Relaxed structures: MnFeSn4

In MnFeSn4, one Mn atom in 4 was replaced by Cr, Cd or Re. All runs used one cell of 24 atoms, in which the atoms and the lattice relaxed.

MnFeSn4 (I422), spin-polarized, relaxed in r2SCAN:
{"group": "I422", "cell": {"a": 6.694, "c": 5.382}, "sites": [["Fe", "2b", 0, 0, 0.5], ["Mn", "2a", 0, 0, 0], ["Sn", "8j", 0.1634, 0.3366, 0.25]]}

MnFeSn4 (I422), spin-polarized, relaxed in r2SCAN+rVV10:
{"group": "I422", "cell": {"a": 6.637, "c": 5.361}, "sites": [["Fe", "2b", 0, 0, 0.5], ["Mn", "2a", 0, 0, 0], ["Sn", "8j", 0.1632, 0.3368, 0.25]]}

Cr substituting for Mn in MnFeSn4 (I422), 1 in 4, spin-polarized, relaxed in r2SCAN:
{"group": "I422", "cell": {"a": 9.432, "c": 10.8}, "sites": [["Cr", "2a", 0, 0, 0], ["Fe", "4c", 0, 0.5, 0], ["Fe", "4e", 0, 0, 0.2546], ["Mn", "2b", 0, 0, 0.5], ["Mn", "4d", 0, 0.5, 0.25], ["Sn", "16k", 0.0857, 0.2495, 0.8741], ["Sn", "16k", 0.0872, 0.2507, 0.3755]]}

Cr substituting for Mn in MnFeSn4 (I422), 1 in 4, spin-polarized, relaxed in PBEsol:
{"group": "I422", "cell": {"a": 9.156, "c": 10.584}, "sites": [["Cr", "2a", 0, 0, 0], ["Fe", "4c", 0, 0.5, 0], ["Fe", "4e", 0, 0, 0.2526], ["Mn", "2b", 0, 0, 0.5], ["Mn", "4d", 0, 0.5, 0.25], ["Sn", "16k", 0.0867, 0.25, 0.8744], ["Sn", "16k", 0.0872, 0.2499, 0.3753]]}

Cr substituting for Mn in MnFeSn4 (I422), 1 in 4, spin-polarized, relaxed in r2SCAN+rVV10:
{"group": "I422", "cell": {"a": 9.366, "c": 10.746}, "sites": [["Cr", "2a", 0, 0, 0], ["Fe", "4c", 0, 0.5, 0], ["Fe", "4e", 0, 0, 0.2544], ["Mn", "2b", 0, 0, 0.5], ["Mn", "4d", 0, 0.5, 0.25], ["Sn", "16k", 0.0858, 0.2495, 0.8741], ["Sn", "16k", 0.0873, 0.2507, 0.3754]]}

Cd substituting for Mn in MnFeSn4 (I422), 1 in 4, spin-polarized, relaxed in r2SCAN:
{"group": "I422", "cell": {"a": 9.638, "c": 10.814}, "sites": [["Cd", "2a", 0, 0, 0], ["Fe", "4c", 0, 0.5, 0], ["Fe", "4e", 0, 0, 0.2558], ["Mn", "2b", 0, 0, 0.5], ["Mn", "4d", 0, 0.5, 0.25], ["Sn", "16k", 0.0875, 0.2526, 0.3759], ["Sn", "16k", 0.0925, 0.2609, 0.8677]]}

Cd substituting for Mn in MnFeSn4 (I422), 1 in 4, spin-polarized, relaxed in PBEsol:
{"group": "I422", "cell": {"a": 9.252, "c": 10.668}, "sites": [["Cd", "2a", 0, 0, 0], ["Fe", "4c", 0, 0.5, 0], ["Fe", "4e", 0, 0, 0.2537], ["Mn", "2b", 0, 0, 0.5], ["Mn", "4d", 0, 0.5, 0.25], ["Sn", "16k", 0.0883, 0.25, 0.3749], ["Sn", "16k", 0.0895, 0.2619, 0.8671]]}

Cd substituting for Mn in MnFeSn4 (I422), 1 in 4, spin-polarized, relaxed in r2SCAN+rVV10:
{"group": "I422", "cell": {"a": 9.572, "c": 10.76}, "sites": [["Cd", "2a", 0, 0, 0], ["Fe", "4c", 0, 0.5, 0], ["Fe", "4e", 0, 0, 0.2557], ["Mn", "2b", 0, 0, 0.5], ["Mn", "4d", 0, 0.5, 0.25], ["Sn", "16k", 0.0877, 0.2526, 0.3757], ["Sn", "16k", 0.0925, 0.2607, 0.868]]}

Re substituting for Mn in MnFeSn4 (I422), 1 in 4, spin-polarized, relaxed in r2SCAN:
{"group": "I422", "cell": {"a": 9.433, "c": 10.787}, "sites": [["Fe", "4c", 0, 0.5, 0], ["Fe", "4e", 0, 0, 0.2538], ["Mn", "2b", 0, 0, 0.5], ["Mn", "4d", 0, 0.5, 0.25], ["Re", "2a", 0, 0, 0], ["Sn", "16k", 0.0877, 0.2506, 0.377], ["Sn", "16k", 0.0894, 0.2476, 0.8777]]}

Re substituting for Mn in MnFeSn4 (I422), 1 in 4, spin-polarized, relaxed in PBEsol:
{"group": "I422", "cell": {"a": 9.187, "c": 10.593}, "sites": [["Fe", "4c", 0, 0.5, 0], ["Fe", "4e", 0, 0, 0.2554], ["Mn", "2b", 0, 0, 0.5], ["Mn", "4d", 0, 0.5, 0.25], ["Re", "2a", 0, 0, 0], ["Sn", "16k", 0.0877, 0.2513, 0.3755], ["Sn", "16k", 0.0886, 0.2518, 0.8749]]}

Re substituting for Mn in MnFeSn4 (I422), 1 in 4, spin-polarized, relaxed in r2SCAN+rVV10:
{"group": "I422", "cell": {"a": 9.374, "c": 10.73}, "sites": [["Fe", "4c", 0, 0.5, 0], ["Fe", "4e", 0, 0, 0.2542], ["Mn", "2b", 0, 0, 0.5], ["Mn", "4d", 0, 0.5, 0.25], ["Re", "2a", 0, 0, 0], ["Sn", "16k", 0.088, 0.2508, 0.3768], ["Sn", "16k", 0.0895, 0.2482, 0.8771]]}
